Relaxed structures: InGaSe2

Sheets with different numbers of (001) layers were taken from layered InGaSe2, stacked as in the bulk. Indices refer to the conventional cell of the ordered crystal (Pm). On the hexagonal axes of the simpler crystal in which Ga and In aren't told apart, (001) is of the type {0001}. Each sheet stands free in vacuum, and its atoms and in-plane lattice relaxed.

A sheet of InGaSe2 (Pm), 1 layer, relaxed in PBE+D3(BJ) (GPAW):
8
Lattice="3.8789 0 0 0 6.7444 0 0 0 18.1356" pbc="T T F"
Se 0 0.031 6.496
Se 1.939 3.312 6.525
Ga 0 2.214 7.65
In 1.939 5.615 7.877
In 0 2.243 10.271
Ga 1.939 5.586 10.498
Se 0 6.684 11.623
Se 1.939 3.403 11.652

A sheet of InGaSe2 (Pm), 2 layers, relaxed in PBE+D3(BJ) (GPAW):
16
Lattice="3.881 0 0 0 6.7491 0 0 0 26.2755" pbc="T T F"
Se 0 0.028 6.483
Se 1.94 3.312 6.517
Ga 0 2.211 7.638
In 1.94 5.619 7.865
In 0 2.238 10.257
Ga 1.94 5.589 10.485
Se 1.94 3.402 11.629
Se 0 6.685 11.61
Se 0 2.26 14.653
Se 1.94 5.548 14.686
Ga 0 4.445 15.802
In 1.94 1.103 16.031
In 0 4.475 18.422
Ga 1.94 1.073 18.651
Se 0 2.171 19.775
Se 1.94 5.637 19.801
